Crystal record: NbTi2SnO8 (Imm2)

This crystal was built from HfTi3O8 (Immm; itself made from TiO2 by substitution) by replacing 33.3% of the Ti by Sn in an ordered pattern, then replacing Hf by Nb.

How was it computed?
PBE: plane-wave DFT (VASP), gave the structure
SevenNet-0: machine-learned potential, relaxed for itself

Computing times, on virtual CPUs of a shared server
Method | k-points | One run
PBE (VASP) | 6×6×6 | 3.6 min on 8 CPUs
SevenNet-0 | n/a | 1.1 s on 1 CPU
One run is the wall time to compute the 12-atom cell from scratch, at fixed geometry with those k-points, plus any analysis of its bands, orbitals and charges, which differs between methods.

The density of states is a broadened average over interpolated bands, and can be 20% or more from the value at the Fermi level itself. The orbitals' densities at the program's own Fermi level add up to more than the PBE density of states. Two such values in three are over 10% too low, and some by half. PBE often misses the gap of magnetic compounds like this one. The spins were started parallel, and another order may lie lower.

Where are the atoms?
Orthorhombic, Imm2 (No. 44), with a = 6.690 Å, b = 6.764 Å, c = 6.142 Å
O 4c (0.300, 0, 0.487), 4d (0, 0.191, 0.250), 4c (0.299, 0, 0.014), 4d (0, 0.195, 0.751)
Sn 2b (0, 1/2, 0.250)
Ti 2b (1/2, 0, 0.244), 2a (0, 0, 0.002)
Nb 2a (0, 0, 0.504)

What is known of its stability?
At 0 K, SevenNet-0 finds no imaginary vibration at the zone centre.

What does the calculation predict?
Formation energy (eV/atom): PBE gives −2.562, SevenNet-0 gives −2.554
Spin moment per atom (μB): PBE gives 0.02
Volume per atom (Å³): PBE gives 11.58, SevenNet-0 gives 11.62
Bulk modulus (GPa): SevenNet-0 gives 185
Density of states within 0.4 eV of E_F (states/eV per atom): PBE gives 0.32

It has no band gap in PBE, and the states at the Fermi level are mainly Ti d and Nb d.